Crystal record: K2HgTiTe4 (I-42m)

This crystal was derived from K2HgZrTe4 (I-42m; itself made from K2HgSnSe4 by substitution) by replacing Zr by Ti.

The geometry is from PBE (Quantum ESPRESSO, 45 Ry cutoff) under symmetry constraints. Values from revPBE (ABINIT) follow a separate relaxation.

Computing times, on virtual CPUs of a shared server
Method | k-points | One run
PBE (Quantum ESPRESSO) | 4×4×4 | 1.8 min on 4 CPUs
revPBE (ABINIT) | 4×4×4 | not given
One run is the wall time to compute the 8-atom cell from scratch, at fixed geometry with those k-points, plus any analysis of its bands, orbitals and charges, which differs between methods.

Spin-orbit coupling is left out of the properties listed below, though the crystal holds Hg and Te.

The crystal is tetragonal, I-42m (No. 121), with a = 8.837 Å, c = 7.060 Å. Its sites are K 4c (0, 1/2, 0); Ti 2b (0, 0, 1/2); Te 8i (0.172, 0.172, 0.277); Hg 2a (0, 0, 0).

Band gap (eV): PBE gives 1.09, revPBE gives 1.07
Formation energy (eV/atom): PBE gives −0.681
Volume per atom (Å³): PBE gives 34.46, revPBE gives 37.02
Highest TO phonon at Γ (cm⁻¹): PBE gives 255

In PBE the gap is indirect; the valence edge is mainly Te p; the conduction edge is mainly Ti d.

At 0 K, PBE finds no imaginary vibration at the zone centre.